Relaxed structures: Ti3Sn

One point defect at a time was put into Ti3Sn: Sn-on-Ti antisite; Sn vacancy. The perfect cell has 24 atoms. Its lattice was held, and the atoms relaxed.

A neutral Sn-on-Ti antisite in Ti3Sn (P63/mmc), 24-atom cell, relaxed in PBEsol (VASP):
24
Lattice="2.9175 -5.0533 -4.6983 -5.835 0 -4.6983 2.9175 5.0533 -4.6983" pbc="T T T"
Ti -1.41 -0.844 -10.614
Sn 0 1.602 -10.571
Ti 1.41 -0.844 -10.528
Ti 0.015 -1.666 -8.255
Sn -2.912 -1.639 -8.348
Ti -1.498 -4.23 -8.227
Sn 2.918 -1.681 -8.222
Ti -1.419 0.824 -8.217
Ti 1.475 0.885 -8.229
Ti 4.36 0.885 -8.216
Ti -2.932 3.387 -8.189
Sn -0.006 3.415 -8.096
Ti 2.972 -3.452 -5.867
Sn 0.1 -3.339 -5.882
Ti -4.365 -0.927 -5.877
Ti -1.47 -0.927 -5.868
Ti 1.397 -0.779 -5.901
Sn -2.918 1.636 -5.873
Ti -0.055 1.601 -5.879
Sn 2.818 1.714 -5.864
Ti 1.52 4.274 -5.844
Ti 0 -1.562 -3.524
Ti -1.444 0.833 -3.528
Ti 1.444 0.833 -3.519

A neutral Sn vacancy in Ti3Sn (P63/mmc), 24-atom cell, relaxed in PBEsol (VASP):
{"group": "R32", "cell": {"a": 10.107, "c": 14.095}, "sites": [["Sn", "6c", 0, 0, 0.3336], ["Sn", "9e", 0, 0.6659, 0.5], ["Ti", "9d", 0, 0.4961, 0], ["Ti", "9e", 0, 0.1731, 0.5], ["Ti", "18f", 0.0007, 0.1675, 0.1646], ["Ti", "18f", 0.0014, 0.5004, 0.3338]]}
